Cubic La4SbP3 from first principles

This crystal was derived from La4SbBi3 (Pm-3m; itself made from LaBi by substitution) by replacing Bi by P.

How was it computed?
We optimised the atoms and lattice with plane-wave PBE in Quantum ESPRESSO, keeping the symmetry. For comparison we relaxed it with the machine-learned potential PET-MAD-S 1.6.

Computing times, on virtual CPUs of a shared server
Method | k-points | One run
PBE (Quantum ESPRESSO) | 4×4×4 | 2.7 min on 2 CPUs
HSEsol (VASP) | 2×2×2 | not given
PET-MAD-S 1.6 | n/a | under 1 s on 1 CPU
One run is the wall time to compute the 8-atom cell from scratch, at fixed geometry with those k-points, plus any analysis of its bands, orbitals and charges, which differs between methods.

The formation energy's elemental references include orthorhombic P.

Where are the atoms?
The crystal is cubic (Pm-3m). Its primitive cell in fractional coordinates:
a, b, c = 6.191, 6.191, 6.191 Å; α, β, γ = 90°, 90°, 90°
Sb 0 0 0
La 0.5 0 0
La 0 0 0.5
La 0.5 0.5 0.5
La 0 0.5 0
P 0 0.5 0.5
P 0.5 0.5 0
P 0.5 0 0.5

What does the calculation predict?
Property | PBE | PET-MAD-S 1.6
Formation energy (eV/atom) | −1.440 | −1.671
Volume per atom (Å³) | 29.65 | 29.33
Bulk modulus (GPa) | n/a | 59
Highest TO phonon at Γ (cm⁻¹) | 184 | 184

It has no band gap in PBE. RevPBE in the program GPAW has no result, as it didn't converge within the allowed steps.

What is known of its stability?
At 0 K, PBE finds no imaginary vibration at the zone centre.